Computed properties of TiSn2SiO8 (C2/m)

This crystal was modelled from HfSn2SiO8 (C2/m; itself made from SnO2 by substitution) by replacing Hf by Ti.

How was it computed?
PBE: plane-wave DFT (VASP), gave the structure
MACE-MPA-0: machine-learned potential, relaxed for itself
r2SCAN: meta-GGA DFT (VASP), at the PBE geometry

Computing times, on virtual CPUs of a shared server
Method | k-points | One run
PBE (VASP) | 5×5×5 | 3.4 min on 1 CPU
r2SCAN (VASP) | 5×5×5 | 4.7 min on 2 CPUs
MACE-MPA-0 | n/a | under 1 s on 1 CPU
One run is the wall time to compute the 12-atom cell from scratch, at fixed geometry with those k-points, plus any analysis of its bands, orbitals and charges, which differs between methods.

Where are the atoms?
{"space_group": "C2/m (No. 12)", "abc_angstrom": [9.205, 6.116, 4.649], "angles": [90, 90.41, 90], "sites": [["O", "4i", 0.1408, 0, 0.8118], ["O", "8j", 0.0903, 0.2691, 0.3225], ["O", "4i", 0.3546, 0, 0.2255], ["Si", "2d", 0, 0.5, 0.5], ["Sn", "4e", 0.25, 0.25, 0], ["Ti", "2c", 0, 0, 0.5]]}

Ti has 6 O at 1.94 to 2.02 Å; Si has 6 O at 1.84 Å; Sn has 6 O at 2.03 to 2.11 Å.

What does the calculation predict?
Property | Method and value
Band gap (eV) | PBE gives 1.65, r2SCAN gives 2.10
Formation energy (eV/atom) | PBE gives −2.150, MACE-MPA-0 gives −2.318
Volume per atom (Å³) | PBE gives 10.91, MACE-MPA-0 gives 10.87
Bulk modulus (GPa) | MACE-MPA-0 gives 202
Harmonic-mean hole mass (m_e) | PBE gives 1.66

In PBE the gap is indirect; the valence edge is mainly O p; the conduction edge is mainly Ti d.

What is known of its stability?
At 0 K, MACE-MPA-0 finds no imaginary vibration in a supercell of 24 atoms.